Relaxed structures from a DFT study of Cu on Ga's site in GaN (P63mc)

They can include metastable forms and reference structures, such as a clean host or a free molecule. Learned potentials proposed many of the starting structures, and made any amorphous part.

A periodic cell (CuGa35N36, charge -2), relaxed in r2SCAN:
72
Lattice="9.5516 0 0 4.7758 8.2719 0 0 0 10.3689" pbc="T T T"
Cu 9.575 1.855 0.074
N 9.554 7.351 1.949
N 3.189 1.835 1.954
N 6.369 1.835 1.953
N 4.779 4.594 1.953
N 7.963 4.595 1.954
N 11.146 4.596 1.953
N 6.372 7.351 1.954
N 12.736 7.351 1.953
N 9.554 1.834 2.094
Ga 1.576 0.928 2.582
Ga 4.779 0.92 2.576
Ga 7.98 0.928 2.582
Ga 3.179 3.671 2.577
Ga 6.378 3.67 2.578
Ga 9.555 3.653 2.582
Ga 4.778 6.441 2.578
Ga 7.96 6.431 2.575
Ga 11.148 6.431 2.575
N 4.782 0.918 4.536
N 3.191 3.679 4.537
N 6.372 3.678 4.537
N 4.781 6.434 4.537
N 7.967 6.436 4.536
N 11.148 6.437 4.536
N 1.614 0.912 4.557
N 7.951 0.913 4.557
N 9.558 3.695 4.557
Ga 3.191 1.837 5.186
Ga 6.372 1.837 5.187
Ga 9.559 1.84 5.162
Ga 4.781 4.597 5.182
Ga 7.966 4.599 5.186
Ga 11.148 4.6 5.186
Ga 6.375 7.355 5.186
Ga 9.557 7.354 5.186
Ga 12.738 7.356 5.187
N 3.194 1.843 7.127
N 6.363 1.842 7.127
N 9.555 1.836 7.109
N 4.779 4.594 7.133
N 7.953 4.597 7.126
N 11.156 4.598 7.126
N 6.368 7.341 7.126
N 12.739 7.342 7.127
N 9.555 7.351 7.139
Ga 1.587 0.922 7.803
Ga 4.778 0.923 7.798
Ga 7.97 0.922 7.803
Ga 3.184 3.674 7.783
Ga 6.374 3.673 7.782
Ga 9.554 3.666 7.8
Ga 4.778 6.436 7.782
Ga 7.957 6.429 7.798
Ga 11.151 6.429 7.798
N 1.675 0.88 9.688
N 4.787 0.931 9.74
N 7.904 0.885 9.689
N 3.198 3.682 9.73
N 6.371 3.681 9.73
N 9.56 3.761 9.686
N 4.784 6.432 9.73
N 7.962 6.433 9.739
N 11.16 6.433 9.74
Ga 3.159 1.828 10.355
Ga 6.414 1.828 10.355
Ga 4.784 4.599 10.363
Ga 7.998 4.572 10.354
Ga 11.123 4.574 10.355
Ga 6.369 7.394 10.355
Ga 9.559 7.355 10.352
Ga 12.752 7.396 10.355

A periodic cell (CuGa35N36, atomic moments summing to 1.7 μB), relaxed in r2SCAN:
72
Lattice="9.5516 0 0 4.7758 8.2719 0 0 0 10.3689" pbc="T T T"
Ga 6.392 1.855 0.007
Ga 4.778 4.59 0.001
Ga 7.958 4.607 0.009
Ga 11.15 4.597 0.009
Ga 9.559 7.355 -0.001
Ga 12.761 7.353 0.004
N 3.185 1.84 1.949
N 6.367 7.353 1.95
N 6.367 1.844 1.954
N 9.543 1.868 1.961
N 4.773 4.594 1.953
N 7.951 4.608 1.958
N 11.147 4.605 1.957
N 9.555 7.355 1.953
N 12.741 7.358 1.954
Ga 1.588 0.922 2.568
Ga 4.777 0.921 2.587
Ga 7.959 0.927 2.582
Ga 3.181 3.677 2.593
Ga 6.367 3.682 2.596
Ga 9.546 3.695 2.586
Ga 4.778 6.433 2.59
Ga 7.96 6.442 2.592
Ga 11.147 6.44 2.594
N 1.592 0.923 4.531
N 4.782 0.922 4.542
N 7.968 0.923 4.541
N 3.187 3.678 4.546
N 6.372 3.679 4.549
N 9.556 3.683 4.543
N 4.78 6.433 4.542
N 7.967 6.437 4.544
N 11.151 6.437 4.547
Ga 3.187 1.839 5.178
Ga 6.374 1.84 5.184
Ga 9.558 1.845 5.182
Ga 4.779 4.596 5.185
Ga 7.965 4.598 5.186
Ga 11.146 4.597 5.187
Ga 6.372 7.354 5.175
Ga 9.557 7.356 5.185
Ga 12.743 7.356 5.182
N 3.188 1.83 7.132
N 6.378 1.831 7.14
N 9.563 1.834 7.134
N 4.776 4.585 7.137
N 7.964 4.588 7.14
N 11.143 4.589 7.144
N 6.37 7.338 7.123
N 9.556 7.348 7.136
N 12.741 7.348 7.136
Ga 1.6 0.9 7.774
Ga 4.782 0.914 7.774
Ga 7.978 0.916 7.774
Ga 3.183 3.668 7.776
Ga 6.371 3.672 7.776
Ga 9.551 3.665 7.796
Ga 4.781 6.424 7.773
Ga 7.964 6.429 7.776
Ga 11.148 6.43 7.776
N 1.629 0.869 9.709
N 4.797 0.922 9.728
N 7.968 0.912 9.729
N 3.185 3.672 9.729
N 6.372 3.682 9.729
N 4.786 6.425 9.726
N 7.975 6.435 9.725
N 11.157 6.441 9.73
N 9.539 3.717 9.753
Ga 3.183 1.835 10.366
Cu 9.603 1.851 10.355
Ga 6.379 7.342 10.364

A periodic cell (CuGa35N36, charge +2, atomic moments summing to 1.7 μB), relaxed in r2SCAN:
72
Lattice="9.5516 0 0 4.7758 8.2719 0 0 0 10.3689" pbc="T T T"
Ga 3.205 1.87 0.018
Ga 6.367 1.866 0.016
Ga 4.789 4.604 0.008
Ga 7.954 4.601 0.01
Ga 11.178 4.597 0.015
Ga 6.371 7.342 0.011
Ga 12.757 7.338 0.014
Ga 9.558 7.356 0.008
N 9.559 1.829 1.935
N 3.193 1.839 1.954
N 6.368 1.839 1.953
N 4.781 4.594 1.955
N 7.961 4.593 1.951
N 11.153 4.594 1.952
N 6.373 7.345 1.951
N 12.74 7.345 1.952
N 9.555 7.35 1.954
Ga 1.615 0.902 2.582
Ga 4.779 0.911 2.6
Ga 7.942 0.902 2.584
Ga 3.19 3.674 2.602
Ga 6.368 3.675 2.6
Ga 9.554 3.689 2.58
Ga 4.779 6.427 2.6
Ga 7.965 6.429 2.598
Ga 11.142 6.43 2.598
N 1.597 0.923 4.531
N 4.782 0.922 4.547
N 7.969 0.923 4.532
N 3.192 3.68 4.549
N 6.376 3.68 4.548
N 9.559 3.677 4.531
N 4.784 6.437 4.547
N 7.966 6.436 4.547
N 11.152 6.436 4.546
Ga 3.193 1.844 5.182
Ga 6.377 1.844 5.182
Ga 9.561 1.842 5.172
Ga 4.786 4.601 5.188
Ga 7.969 4.6 5.184
Ga 11.154 4.6 5.183
Ga 6.377 7.357 5.183
Ga 9.561 7.358 5.187
Ga 12.745 7.356 5.182
N 3.182 1.836 7.139
N 6.369 1.836 7.139
N 9.551 1.835 7.122
N 4.778 4.594 7.136
N 7.963 4.592 7.141
N 11.144 4.592 7.139
N 6.369 7.356 7.141
N 9.553 7.351 7.136
N 12.737 7.353 7.137
Ga 1.584 0.923 7.759
Ga 4.775 0.913 7.768
Ga 7.963 0.918 7.756
Ga 3.187 3.674 7.773
Ga 6.366 3.674 7.774
Ga 9.552 3.664 7.758
Ga 4.776 6.428 7.773
Ga 7.962 6.432 7.773
Ga 11.141 6.431 7.768
N 1.6 0.933 9.735
N 4.781 0.92 9.725
N 7.959 0.921 9.728
N 3.198 3.684 9.725
N 6.374 3.682 9.726
N 9.565 3.678 9.723
N 4.784 6.437 9.725
N 7.969 6.438 9.726
N 11.148 6.437 9.725
Cu 9.549 1.838 10.362

A periodic cell (CuGa35N36, charge -1, atomic moments summing to 0.9 μB), relaxed in r2SCAN:
72
Lattice="9.5516 0 0 4.7758 8.2719 0 0 0 10.3689" pbc="T T T"
Cu 9.551 1.831 0.023
N 12.743 7.358 1.95
N 3.191 1.834 1.952
N 6.38 1.837 1.95
N 9.571 1.846 2.044
N 4.777 4.592 1.954
N 7.962 4.598 1.956
N 11.147 4.6 1.952
N 6.374 7.349 1.956
N 9.557 7.353 1.951
Ga 1.586 0.922 2.591
Ga 4.785 0.921 2.581
Ga 7.988 0.931 2.59
Ga 3.181 3.672 2.584
Ga 6.376 3.675 2.585
Ga 9.555 3.666 2.59
Ga 4.781 6.436 2.584
Ga 7.963 6.433 2.586
Ga 11.152 6.436 2.581
N 4.784 0.921 4.539
N 3.189 3.677 4.542
N 6.372 3.679 4.541
N 4.782 6.433 4.54
N 7.968 6.437 4.542
N 11.151 6.438 4.539
N 1.61 0.914 4.555
N 7.962 0.919 4.556
N 9.558 3.693 4.555
Ga 3.191 1.838 5.186
Ga 6.374 1.84 5.183
Ga 9.565 1.845 5.17
Ga 4.78 4.596 5.183
Ga 7.966 4.599 5.185
Ga 11.148 4.6 5.186
Ga 6.375 7.354 5.185
Ga 9.559 7.355 5.182
Ga 12.742 7.355 5.183
N 3.188 1.836 7.135
N 6.366 1.839 7.131
N 9.557 1.839 7.119
N 4.774 4.59 7.136
N 7.953 4.596 7.13
N 11.148 4.595 7.134
N 6.367 7.342 7.129
N 12.739 7.346 7.13
N 9.554 7.351 7.136
Ga 1.586 0.914 7.792
Ga 4.778 0.919 7.782
Ga 7.972 0.923 7.769
Ga 3.18 3.671 7.78
Ga 6.37 3.675 7.778
Ga 9.548 3.671 7.797
Ga 4.779 6.431 7.777
Ga 7.959 6.43 7.785
Ga 11.148 6.43 7.783
N 1.63 0.873 9.708
N 4.792 0.926 9.732
N 7.952 0.909 9.689
N 3.184 3.675 9.732
N 6.369 3.685 9.729
N 9.535 3.734 9.709
N 4.785 6.426 9.729
N 7.968 6.438 9.731
N 11.158 6.442 9.732
Ga 3.166 1.827 10.364
Ga 6.403 1.845 10.361
Ga 4.775 4.593 10.368
Ga 7.976 4.597 10.365
Ga 11.125 4.585 10.363
Ga 6.376 7.362 10.366
Ga 9.558 7.355 10.362
Ga 12.759 7.374 10.361

A periodic cell (CuGa35N36, charge +1, atomic moments summing to 2.5 μB), relaxed in r2SCAN:
72
Lattice="9.5516 0 0 4.7758 8.2719 0 0 0 10.3689" pbc="T T T"
Ga 3.202 1.866 0.016
Ga 6.364 1.862 0.013
Ga 4.786 4.601 0.005
Ga 7.953 4.6 0.007
Ga 11.172 4.595 0.011
Ga 6.369 7.342 0.011
Ga 12.752 7.338 0.013
Ga 9.557 7.355 0.007
N 9.558 1.829 1.944
N 3.192 1.839 1.956
N 6.369 1.84 1.953
N 4.781 4.595 1.954
N 7.962 4.594 1.95
N 11.152 4.594 1.951
N 6.373 7.346 1.954
N 9.556 7.35 1.954
N 12.741 7.346 1.954
Ga 1.615 0.905 2.585
Ga 4.781 0.913 2.598
Ga 7.946 0.906 2.585
Ga 3.192 3.677 2.6
Ga 6.37 3.677 2.599
Ga 9.556 3.691 2.582
Ga 4.782 6.429 2.6
Ga 7.967 6.431 2.597
Ga 11.145 6.432 2.597
N 1.596 0.922 4.536
N 4.782 0.921 4.548
N 7.968 0.923 4.536
N 3.191 3.679 4.549
N 6.375 3.679 4.548
N 9.558 3.676 4.534
N 7.966 6.436 4.549
N 11.151 6.435 4.548
N 4.784 6.437 4.55
Ga 3.191 1.842 5.181
Ga 6.373 1.842 5.181
Ga 9.558 1.84 5.173
Ga 4.783 4.598 5.185
Ga 7.965 4.597 5.182
Ga 11.151 4.596 5.18
Ga 6.374 7.354 5.183
Ga 9.558 7.355 5.184
Ga 12.742 7.353 5.181
N 3.182 1.837 7.14
N 6.371 1.837 7.139
N 9.552 1.835 7.126
N 4.779 4.595 7.136
N 7.964 4.593 7.141
N 11.145 4.592 7.138
N 6.37 7.356 7.143
N 9.554 7.351 7.137
N 12.739 7.352 7.139
Ga 1.587 0.925 7.761
Ga 4.778 0.915 7.765
Ga 7.965 0.919 7.757
Ga 3.19 3.677 7.77
Ga 6.369 3.677 7.771
Ga 9.555 3.667 7.757
Ga 4.779 6.431 7.772
Ga 7.965 6.434 7.771
Ga 11.143 6.433 7.766
N 1.605 0.93 9.735
N 4.78 0.92 9.724
N 7.953 0.918 9.728
N 3.197 3.683 9.724
N 6.375 3.681 9.725
N 9.564 3.683 9.722
N 4.784 6.437 9.728
N 7.969 6.439 9.726
N 11.148 6.437 9.725
Cu 9.549 1.839 10.365

A periodic cell (CuGa69N70, charge -2), relaxed in r2SCAN:
140
Lattice="9.5516 5.5146 -5.1844 3.1839 11.0292 5.1844 11.1435 -2.7573 5.1844" pbc="T T T"
N 7.957 4.591 -3.223
N 11.147 4.592 -3.225
N 9.549 7.351 -3.083
Ga 6.373 3.68 -2.591
Ga 9.552 3.689 -2.596
Ga 7.975 6.444 -2.594
Ga 11.124 6.445 -2.597
N 1.683 0.869 -0.677
N 6.369 3.674 -0.633
N 9.551 3.678 -0.636
N 12.73 3.675 -0.642
N 15.899 3.682 -0.634
N 7.944 6.425 -0.611
N 11.16 6.423 -0.613
N 14.327 6.434 -0.632
N 9.551 9.209 -0.614
N 12.732 9.188 -0.631
N 11.145 11.948 -0.632
Ga 3.152 1.83 -0.002
Ga 6.374 1.837 0.007
Ga 9.557 1.839 0.001
Ga 12.742 1.84 -0.001
Ga 4.771 4.593 0.002
Ga 7.957 4.595 0.006
Ga 11.143 4.593 0.006
Ga 14.322 4.592 0.003
Ga 17.545 4.584 -0.004
Ga 12.734 7.349 0.007
Ga 15.927 7.348 0
Ga 6.366 7.352 0.006
Ga 9.552 7.353 -0.025
Ga 7.958 10.111 0.006
Ga 11.139 10.111 0.007
Ga 14.322 10.107 0
Ga 12.735 12.876 0.001
N 9.547 1.838 1.941
N 12.744 1.84 1.939
N 9.554 7.355 1.948
N 4.777 -0.918 1.955
N 3.189 1.838 1.963
N 6.369 1.841 1.961
N 15.924 1.842 1.955
N 1.593 4.602 1.963
N 4.775 4.597 1.96
N 7.961 4.593 1.963
N 11.144 4.589 1.963
N 14.324 4.598 1.957
N 17.505 4.597 1.96
N 6.365 7.357 1.963
N 12.739 7.356 1.962
N 15.92 7.356 1.955
N 19.101 7.359 1.958
N 7.954 10.116 1.963
N 11.147 10.114 1.962
N 14.327 10.111 1.952
N 17.51 10.115 1.954
N 9.551 12.865 1.957
N 12.738 12.868 1.955
N 15.922 12.864 1.955
Ga 4.771 0.922 2.595
Ga 7.966 0.917 2.598
Ga 11.147 0.912 2.625
Ga 14.328 0.921 2.596
Ga 3.173 3.672 2.591
Ga 6.368 3.677 2.598
Ga 9.554 3.664 2.606
Ga 12.738 3.666 2.607
Ga 15.924 3.681 2.594
Ga 4.775 6.435 2.598
Ga 7.963 6.437 2.589
Ga 11.142 6.431 2.59
Ga 14.331 6.433 2.596
Ga 17.521 6.429 2.589
Ga 20.694 6.412 2.586
Ga 6.357 9.202 2.607
Ga 9.548 9.193 2.59
Ga 12.737 9.193 2.599
Ga 15.921 9.192 2.594
Ga 19.106 9.186 2.588
Ga 7.95 11.957 2.607
Ga 11.144 11.954 2.596
Ga 14.328 11.95 2.594
Ga 17.517 11.952 2.593
Ga 15.916 14.711 2.588
N 9.468 -1.887 4.511
N 7.954 0.922 4.546
N 14.336 0.924 4.547
N 11.146 1.021 4.507
N 7.963 6.435 4.546
N 11.144 6.434 4.543
N 14.334 6.44 4.544
N 17.513 6.432 4.548
N 3.184 9.184 4.547
N 9.553 9.191 4.544
N 12.738 9.192 4.544
N 15.924 9.194 4.54
N 19.1 9.186 4.543
N 11.153 11.95 4.544
N 14.333 11.949 4.54
N 17.516 11.951 4.54
N 6.365 3.679 4.552
N 9.539 3.689 4.554
N 12.752 3.693 4.556
N 15.918 3.679 4.552
N 4.777 6.429 4.552
N 6.373 9.173 4.555
N 20.69 11.928 4.551
N 7.983 11.955 4.556
Ga 9.578 1.811 5.179
Ga 12.711 1.815 5.182
Ga 7.962 4.598 5.185
Ga 11.146 4.586 5.183
Ga 14.329 4.603 5.191
Ga 6.371 7.354 5.185
Ga 9.556 7.355 5.187
Ga 12.737 7.353 5.187
Ga 15.923 7.357 5.185
Ga 4.766 10.147 5.179
Ga 7.952 10.117 5.183
Ga 11.144 10.112 5.187
Ga 14.331 10.112 5.194
Ga 17.516 10.115 5.183
Ga 20.689 10.107 5.188
Ga 19.113 12.874 5.183
Ga 22.295 12.903 5.181
Cu 11.16 -0.91 5.258
N 11.144 4.598 7.139
N 14.329 4.597 7.145
N 12.739 7.349 7.126
N 9.556 7.357 7.14
N 15.917 7.351 7.125
N 11.141 10.116 7.126
N 14.329 10.112 7.124
N 17.517 10.119 7.124
Ga 12.734 3.673 7.779
Ga 11.154 6.438 7.787
Ga 14.328 6.442 7.783
Ga 9.559 9.2 7.787
Ga 12.744 9.197 7.812
Ga 15.914 9.2 7.81

A periodic cell (CuGa69N70, atomic moments summing to 1.7 μB), relaxed in r2SCAN:
140
Lattice="9.5516 5.5146 -5.1844 3.1839 11.0292 5.1844 11.1435 -2.7573 5.1844" pbc="T T T"
N 7.961 4.595 -3.227
N 11.148 4.59 -3.238
N 9.534 7.377 -3.221
Ga 6.367 3.677 -2.588
Ga 9.556 3.678 -2.591
Ga 7.95 6.44 -2.604
Ga 11.139 6.435 -2.623
N 1.632 0.865 -0.665
N 11.138 6.436 -0.658
N 6.366 3.675 -0.636
N 9.552 3.672 -0.637
N 12.738 3.674 -0.639
N 15.925 3.68 -0.632
N 7.957 6.433 -0.646
N 14.324 6.435 -0.638
N 9.55 9.196 -0.64
N 12.734 9.192 -0.636
N 11.146 11.949 -0.633
Ga 3.177 1.826 -0.005
Ga 6.372 1.838 0.004
Ga 9.557 1.835 0.002
Ga 12.734 1.836 0.002
Ga 4.771 4.59 0.003
Ga 7.958 4.594 -0.006
Ga 11.144 4.598 -0.01
Ga 14.326 4.598 0
Ga 17.522 4.609 0.008
Ga 6.364 7.351 -0.006
Ga 9.548 7.356 -0.011
Ga 12.729 7.352 -0.005
Ga 15.915 7.356 0.002
Ga 7.958 10.115 -0.004
Ga 11.141 10.111 0.002
Ga 14.327 10.109 0.001
Ga 12.74 12.865 0.002
N 3.186 1.838 1.949
N 7.961 4.596 1.948
N 11.143 4.599 1.946
N 6.37 7.35 1.947
N 9.553 7.356 1.944
N 12.73 7.353 1.949
N 7.961 10.111 1.949
N 4.783 -0.919 1.954
N 6.37 1.839 1.957
N 9.556 1.836 1.957
N 12.73 1.834 1.959
N 15.917 1.837 1.958
N 1.591 4.601 1.963
N 4.774 4.594 1.956
N 14.321 4.594 1.954
N 17.501 4.599 1.956
N 15.914 7.355 1.954
N 19.091 7.369 1.96
N 11.143 10.111 1.955
N 14.326 10.111 1.954
N 17.51 10.118 1.954
N 9.553 12.868 1.958
N 12.737 12.868 1.955
N 15.921 12.867 1.952
Ga 4.776 0.92 2.593
Ga 7.962 0.922 2.598
Ga 11.141 0.904 2.609
Ga 14.324 0.916 2.597
Ga 3.181 3.675 2.595
Ga 6.369 3.678 2.593
Ga 9.553 3.677 2.59
Ga 12.729 3.674 2.594
Ga 15.913 3.676 2.595
Ga 4.778 6.434 2.592
Ga 7.962 6.434 2.587
Ga 11.14 6.435 2.593
Ga 14.322 6.434 2.59
Ga 17.507 6.438 2.593
Ga 20.683 6.449 2.586
Ga 6.37 9.189 2.589
Ga 9.551 9.192 2.594
Ga 12.735 9.191 2.593
Ga 15.919 9.194 2.591
Ga 19.103 9.203 2.593
Ga 7.958 11.948 2.595
Ga 11.146 11.949 2.598
Ga 14.329 11.949 2.593
Ga 17.514 11.955 2.593
Ga 15.925 14.706 2.59
N 9.548 -1.838 4.55
N 6.368 3.678 4.546
N 9.548 3.689 4.543
N 12.731 3.671 4.548
N 15.915 3.671 4.547
N 4.778 6.429 4.546
N 7.969 6.432 4.54
N 11.147 6.434 4.547
N 14.322 6.427 4.542
N 17.512 6.433 4.543
N 3.193 9.184 4.547
N 6.386 9.167 4.541
N 9.559 9.191 4.548
N 12.739 9.188 4.546
N 15.922 9.189 4.543
N 19.108 9.199 4.546
N 7.971 11.947 4.548
N 14.33 11.945 4.544
N 17.517 11.954 4.548
N 7.956 0.926 4.55
N 14.321 0.913 4.55
N 11.115 0.953 4.565
N 11.148 11.946 4.551
N 20.707 11.956 4.554
Cu 11.199 -0.917 5.17
Ga 12.73 1.83 5.2
Ga 9.54 1.853 5.194
Ga 7.958 4.601 5.185
Ga 11.142 4.597 5.189
Ga 14.325 4.591 5.187
Ga 6.376 7.341 5.183
Ga 15.916 7.348 5.174
Ga 9.555 7.354 5.188
Ga 12.738 7.353 5.188
Ga 4.795 10.097 5.173
Ga 7.962 10.107 5.184
Ga 11.15 10.108 5.19
Ga 14.331 10.109 5.183
Ga 17.512 10.113 5.18
Ga 20.7 10.113 5.19
Ga 19.109 12.871 5.19
Ga 22.311 12.873 5.192
N 11.147 4.604 7.143
N 14.328 4.595 7.139
N 15.922 7.342 7.121
N 9.557 7.357 7.143
N 12.743 7.356 7.142
N 11.153 10.111 7.145
N 14.339 10.105 7.134
N 17.515 10.112 7.131
Ga 12.737 3.68 7.784
Ga 11.15 6.442 7.785
Ga 14.336 6.433 7.778
Ga 9.559 9.195 7.784
Ga 12.753 9.196 7.782
Ga 15.931 9.175 7.776

A periodic cell (CuGa69N70, charge -1, atomic moments summing to 0.9 μB), relaxed in r2SCAN:
140
Lattice="9.5516 5.5146 -5.1844 3.1839 11.0292 5.1844 11.1435 -2.7573 5.1844" pbc="T T T"
N 7.966 4.606 -3.237
N 11.15 4.593 -3.223
N 9.585 7.378 -3.144
Ga 6.377 3.687 -2.596
Ga 9.554 3.686 -2.596
Ga 11.143 6.443 -2.589
Ga 7.992 6.457 -2.607
N 1.644 0.865 -0.648
N 6.369 3.678 -0.64
N 9.551 3.678 -0.639
N 12.735 3.673 -0.635
N 15.914 3.68 -0.636
N 7.959 6.434 -0.635
N 11.155 6.427 -0.62
N 14.326 6.433 -0.633
N 9.551 9.207 -0.615
N 12.733 9.19 -0.633
N 11.145 11.95 -0.634
Ga 3.161 1.818 0.003
Ga 6.37 1.841 0.003
Ga 9.554 1.839 -0.001
Ga 12.736 1.836 0.006
Ga 4.769 4.589 -0.001
Ga 7.958 4.6 -0.003
Ga 11.145 4.594 0.004
Ga 14.326 4.593 0.004
Ga 17.534 4.596 -0.01
Ga 6.37 7.35 -0.002
Ga 9.556 7.357 -0.013
Ga 12.735 7.351 0.007
Ga 15.918 7.353 0.001
Ga 7.958 10.115 0.006
Ga 11.142 10.113 0.008
Ga 14.323 10.11 0
Ga 12.736 12.872 0.001
N 9.549 1.838 1.947
N 4.777 -0.919 1.956
N 3.194 1.839 1.962
N 6.369 1.842 1.956
N 12.732 1.833 1.957
N 15.92 1.84 1.956
N 1.595 4.602 1.963
N 4.775 4.596 1.955
N 7.961 4.596 1.953
N 11.145 4.591 1.959
N 14.328 4.593 1.957
N 17.517 4.598 1.951
N 6.369 7.353 1.954
N 9.554 7.354 1.952
N 12.738 7.355 1.961
N 15.918 7.355 1.955
N 19.1 7.361 1.964
N 7.957 10.116 1.96
N 11.147 10.114 1.962
N 14.327 10.112 1.953
N 17.509 10.114 1.955
N 9.553 12.872 1.956
N 12.737 12.87 1.955
N 15.921 12.865 1.955
Ga 4.776 0.921 2.596
Ga 7.962 0.92 2.595
Ga 11.135 0.905 2.619
Ga 14.325 0.917 2.6
Ga 3.18 3.673 2.594
Ga 6.368 3.679 2.593
Ga 9.552 3.671 2.597
Ga 12.736 3.668 2.602
Ga 15.93 3.679 2.591
Ga 4.778 6.434 2.593
Ga 7.963 6.436 2.589
Ga 11.143 6.431 2.591
Ga 14.329 6.431 2.595
Ga 17.515 6.432 2.591
Ga 20.697 6.433 2.603
Ga 6.363 9.195 2.598
Ga 9.549 9.193 2.591
Ga 12.737 9.193 2.597
Ga 15.919 9.192 2.594
Ga 19.103 9.193 2.595
Ga 7.955 11.955 2.602
Ga 11.144 11.955 2.595
Ga 14.328 11.951 2.594
Ga 17.514 11.951 2.596
Ga 15.92 14.707 2.595
N 9.511 -1.846 4.493
N 7.951 0.927 4.546
N 11.111 0.968 4.543
N 6.365 3.68 4.548
N 9.542 3.688 4.549
N 15.92 3.674 4.546
N 4.777 6.431 4.548
N 7.964 6.433 4.545
N 11.145 6.431 4.545
N 14.33 6.429 4.544
N 17.514 6.433 4.546
N 3.19 9.185 4.545
N 6.38 9.171 4.549
N 9.554 9.188 4.544
N 12.739 9.19 4.546
N 15.923 9.19 4.542
N 19.103 9.195 4.549
N 14.33 11.948 4.544
N 17.514 11.949 4.548
N 20.7 11.95 4.548
N 11.148 11.951 4.544
N 14.323 0.912 4.552
N 12.738 3.671 4.554
N 7.974 11.95 4.552
Cu 11.129 -0.914 5.203
Ga 9.548 1.839 5.192
Ga 12.713 1.813 5.192
Ga 7.959 4.6 5.185
Ga 11.143 4.59 5.186
Ga 14.328 4.59 5.188
Ga 6.372 7.349 5.186
Ga 12.738 7.349 5.181
Ga 9.555 7.353 5.187
Ga 15.92 7.351 5.184
Ga 4.785 10.116 5.186
Ga 7.959 10.112 5.184
Ga 11.143 10.113 5.18
Ga 14.332 10.11 5.189
Ga 17.511 10.111 5.19
Ga 20.695 10.115 5.188
Ga 19.108 12.872 5.186
Ga 22.305 12.899 5.171
N 11.143 4.597 7.141
N 14.329 4.594 7.14
N 12.737 7.346 7.126
N 15.918 7.348 7.129
N 9.554 7.354 7.141
N 11.137 10.117 7.124
N 14.33 10.108 7.129
N 17.509 10.112 7.138
Ga 12.736 3.676 7.78
Ga 11.15 6.437 7.781
Ga 14.33 6.436 7.778
Ga 9.556 9.196 7.782
Ga 12.736 9.193 7.772
Ga 15.913 9.186 7.811

A periodic cell (CuGa69N70, charge +1, atomic moments summing to 2.5 μB), relaxed in r2SCAN:
140
Lattice="9.5516 5.5146 -5.1844 3.1839 11.0292 5.1844 11.1435 -2.7573 5.1844" pbc="T T T"
N 7.959 4.592 -3.23
N 11.146 4.591 -3.228
N 9.555 7.353 -3.232
Ga 6.362 3.673 -2.589
Ga 9.551 3.67 -2.587
Ga 7.945 6.425 -2.6
Ga 11.163 6.425 -2.602
N 11.143 6.436 -0.65
N 1.594 0.919 -0.638
N 6.367 3.677 -0.64
N 9.552 3.677 -0.639
N 12.739 3.677 -0.638
N 15.928 3.677 -0.634
N 7.964 6.436 -0.649
N 14.327 6.433 -0.636
N 9.554 9.188 -0.65
N 12.737 9.191 -0.636
N 11.143 11.946 -0.637
Ga 6.365 1.841 0.001
Ga 9.548 1.836 -0.007
Ga 12.735 1.836 -0.009
Ga 3.19 1.855 0.012
Ga 4.782 4.6 0.003
Ga 7.959 4.593 -0.004
Ga 11.144 4.595 -0.005
Ga 14.329 4.597 0.002
Ga 17.51 4.61 0.01
Ga 6.366 7.355 -0.002
Ga 9.555 7.353 0
Ga 12.737 7.355 0.003
Ga 15.913 7.36 0.003
Ga 7.961 10.111 -0.004
Ga 11.147 10.109 0.003
Ga 14.331 10.111 0.003
Ga 12.739 12.856 0.003
N 7.96 4.598 1.948
N 11.145 4.597 1.948
N 6.369 7.354 1.949
N 7.96 10.112 1.948
N 4.779 -0.917 1.954
N 3.19 1.843 1.955
N 6.368 1.841 1.953
N 9.552 1.837 1.953
N 12.735 1.838 1.951
N 15.918 1.839 1.951
N 1.598 4.6 1.954
N 4.775 4.596 1.953
N 14.327 4.595 1.955
N 17.508 4.599 1.954
N 9.553 7.354 1.951
N 12.732 7.351 1.953
N 15.918 7.353 1.954
N 19.1 7.357 1.954
N 11.139 10.109 1.953
N 14.326 10.11 1.955
N 17.512 10.111 1.951
N 9.548 12.867 1.955
N 12.734 12.867 1.954
N 15.92 12.867 1.952
Ga 4.782 0.919 2.599
Ga 7.956 0.922 2.591
Ga 11.144 0.914 2.575
Ga 14.328 0.921 2.591
Ga 3.19 3.681 2.603
Ga 6.369 3.68 2.592
Ga 9.553 3.68 2.585
Ga 12.734 3.678 2.59
Ga 15.914 3.675 2.595
Ga 4.78 6.435 2.593
Ga 7.961 6.436 2.591
Ga 11.143 6.433 2.595
Ga 14.325 6.435 2.593
Ga 17.505 6.439 2.598
Ga 20.697 6.455 2.583
Ga 6.37 9.192 2.587
Ga 9.549 9.192 2.595
Ga 12.733 9.19 2.589
Ga 15.919 9.192 2.59
Ga 19.103 9.201 2.593
Ga 7.957 11.947 2.591
Ga 11.142 11.946 2.593
Ga 14.328 11.947 2.59
Ga 17.514 11.949 2.589
Ga 15.928 14.701 2.594
N 9.547 -1.844 4.542
N 7.956 0.92 4.546
N 11.147 0.928 4.539
N 14.331 0.921 4.546
N 6.37 3.678 4.543
N 9.556 3.67 4.541
N 12.734 3.671 4.546
N 15.921 3.676 4.545
N 4.779 6.433 4.544
N 7.963 6.435 4.543
N 11.142 6.431 4.549
N 14.325 6.429 4.547
N 17.513 6.434 4.546
N 3.183 9.185 4.547
N 6.363 9.197 4.544
N 9.548 9.19 4.549
N 12.73 9.187 4.543
N 15.919 9.188 4.544
N 19.106 9.192 4.545
N 7.95 11.949 4.547
N 11.137 11.947 4.547
N 14.325 11.948 4.544
N 17.514 11.948 4.545
N 20.701 11.952 4.55
Cu 11.138 -0.916 5.182
Ga 9.537 1.838 5.193
Ga 12.753 1.838 5.194
Ga 7.96 4.598 5.183
Ga 11.143 4.595 5.187
Ga 14.33 4.593 5.186
Ga 6.37 7.351 5.183
Ga 9.551 7.353 5.187
Ga 12.734 7.352 5.181
Ga 15.917 7.351 5.18
Ga 4.766 10.094 5.196
Ga 7.957 10.11 5.187
Ga 11.141 10.109 5.181
Ga 14.323 10.107 5.165
Ga 17.51 10.109 5.176
Ga 20.697 10.108 5.187
Ga 19.104 12.867 5.184
Ga 22.298 12.855 5.195
N 11.147 4.598 7.138
N 14.329 4.595 7.138
N 9.555 7.355 7.14
N 12.736 7.354 7.14
N 15.916 7.356 7.139
N 11.144 10.112 7.139
N 14.325 10.111 7.124
N 17.508 10.111 7.136
Ga 12.738 3.684 7.782
Ga 11.142 6.435 7.779
Ga 14.327 6.431 7.776
Ga 9.553 9.19 7.779
Ga 12.738 9.193 7.759
Ga 15.911 9.197 7.759
